Monoclinic Zn6TeSe5 from first principles

Zn6TeSe5 was built from ZnTe (P3121) by replacing 83.3% of the Te by Se in an ordered pattern.

Method
We optimised the atoms and lattice with plane-wave r2SCAN in VASP, keeping the symmetry. We then ran the hybrid HSE06 (VASP) on the result. For comparison we relaxed it with PBEsol (GPAW).

Computing times, on virtual CPUs of a shared Intel Xeon server
Method | k-points | One run
r2SCAN (VASP) | 6×6×6 | not given
PBEsol (GPAW) | 6×6×6 | 7 min on 8 CPUs
HSE06 (VASP) | 3×3×3 | not given
One run is the wall time to compute the 12-atom cell from scratch, at fixed geometry with those k-points, plus any analysis of its bands, orbitals and charges, which differs between methods.

Spin-orbit coupling is left out of the properties listed below, though the crystal holds Te. Optical values are for the mean permittivity over polarisations, from direct transitions, broadened by 0.1 eV or more, and lack excitons, local fields and phonons. They have a k-mesh of their own (8×8×8), which can leave them a few per cent off. For HSE06 they come from the transitions of r2SCAN, all moved by the difference between the direct gaps, which can jump by a few tenths of an eV where that gap changes its k-point or its bands. The onset of absorption is not the band gap. In tests on known crystals, it was typically 23% too low in PBEsol and 8% too low in r2SCAN, but 9% too high with the hybrid HSE06.

Properties
Band gap (eV): r2SCAN gives 0.97, HSE06 gives 1.42, PBEsol gives 0.45
Formation energy (eV/atom): r2SCAN gives −0.614, PBEsol gives −0.471
Volume per atom (Å³): r2SCAN gives 21.47, PBEsol gives 20.89
Onset of strong absorption (10 per μm), in eV: r2SCAN gives 2.92, HSE06 gives 3.27, PBEsol gives 2.52

In r2SCAN the gap is indirect; the valence edge is mainly Se p and Te p; the conduction edge is mainly Zn s and Se s.

Stability
At 0 K, the machine-learned potential SevenNet-l3i5 finds no imaginary vibration in a supercell of 24 atoms. Its r2SCAN energy of mixing from ZnTe and ZnSe in the P6422 structure is +15 meV/atom.

Structure
Monoclinic, C2 (No. 5), with a = 7.989 Å, b = 18.382 Å, c = 4.040 Å, β = 119.7°
Zn 4c (0.258, 0.0865, 0.525), 2b (0, 0.4184, 1/2), 2b (0, 0.9081, 1/2), 2a (0, 0.7515, 0), 2a (0, 0.2486, 0)
Se 4c (0.245, 0.3315, 0.499), 2b (0, 0.6692, 1/2), 2b (0, 0.1681, 1/2), 2a (0, 0.5005, 0)
Te 2a (0, 0.9995, 0)